Computed properties of Al4AsPSb2 (Fmm2)

Al4AsPSb2 was modelled from Al2AsSb (Pmn21; itself made from AlAs by substitution) by replacing 50% of the As by P in an ordered pattern, then rearranging the As and Sb atoms into a pattern of space group Cm.

Method
The geometry is from PBE (VASP, 370 eV cutoff) under symmetry constraints. Single-point runs followed with the hybrid HSE06@PBE (GPAW). Values from the machine-learned potential PET-OMat-S follow a separate relaxation.

Computing times, on virtual CPUs of a shared server
Method | k-points | One run
PBE (VASP) | 4×4×4 | not given
r2SCAN (GPAW) | 4×4×4 | 9.1 min on 6 CPUs
HSE06@PBE (GPAW) | 2×2×2 | 3.2 min on 4 CPUs
PET-OMat-S | n/a | under 1 s on 1 CPU
One run is the wall time to compute the 16-atom cell from scratch, at fixed geometry with those k-points, plus any analysis of its bands, orbitals and charges, which differs between methods.

The formation energy's elemental references include orthorhombic P.

Structure
The crystal is orthorhombic (Fmm2). Its primitive cell in extended XYZ format, in Å:
16
Lattice="4.1852 0 -5.8992 4.1852 0 5.8992 4.1852 -8.3879 0" pbc="T T T"
Al 8.37 -3.145 -0.228
Al 4.185 -3.145 -0.122
Al 6.183 -5.061 2.977
Al 6.373 -5.061 -2.922
Al 4.185 -7.161 0.135
Al 8.37 -7.518 0.135
Al 6.183 -1.23 2.977
Al 6.373 -1.23 -2.922
P 6.278 -3.145 4.425
P 6.278 -3.145 -1.474
As 4.185 -5.068 1.479
As 4.185 -1.222 1.479
Sb 8.37 -5.208 1.465
Sb 10.463 -7.339 -1.484
Sb 6.278 -7.339 -1.484
Sb 4.185 -1.083 -4.434

Properties
Band gap (eV): PBE gives 0.85, HSE06@PBE gives 1.45
Formation energy (eV/atom): PBE gives −0.327, PET-OMat-S gives −0.320
Volume per atom (Å³): PBE gives 25.89, PET-OMat-S gives 25.86
Bulk modulus (GPa): PET-OMat-S gives 60

In PBE the gap is indirect; the valence edge is mainly Sb p; the conduction edge is mainly P s, Al p and Al s.

Stability
At 0 K, PET-OMat-S finds no imaginary vibration in a supercell of 64 atoms.